Relaxed structures: TiV2NbO8

In TiV2NbO8, every V atom was replaced by Mo, Ta or W. Each began in the structure of TiV2NbO8, and the atoms and the lattice relaxed within its symmetry.

TiW2NbO8 (Pmmm), relaxed in PBE (VASP):
{"group": "Pmmm", "cell": {"a": 2.831, "b": 6.894, "c": 7.004}, "sites": [["Nb", "1a", 0, 0, 0], ["O", "2m", 0, 0.2996, 0], ["O", "2n", 0, 0.2143, 0.5], ["O", "2s", 0.5, 0, 0.2187], ["O", "2t", 0.5, 0.5, 0.2902], ["Ti", "1f", 0.5, 0.5, 0], ["W", "1d", 0.5, 0, 0.5], ["W", "1g", 0, 0.5, 0.5]]}

TiW2NbO8 (Pmmm), held on the lattice of TiV2NbO8, spin-polarized, relaxed in PBE (VASP):
{"group": "Pmmm", "cell": {"a": 2.956, "b": 6.574, "c": 6.636}, "sites": [["Nb", "1a", 0, 0, 0], ["O", "2m", 0, 0.3033, 0], ["O", "2n", 0, 0.2077, 0.5], ["O", "2s", 0.5, 0, 0.2098], ["O", "2t", 0.5, 0.5, 0.2935], ["Ti", "1f", 0.5, 0.5, 0], ["W", "1d", 0.5, 0, 0.5], ["W", "1g", 0, 0.5, 0.5]]}
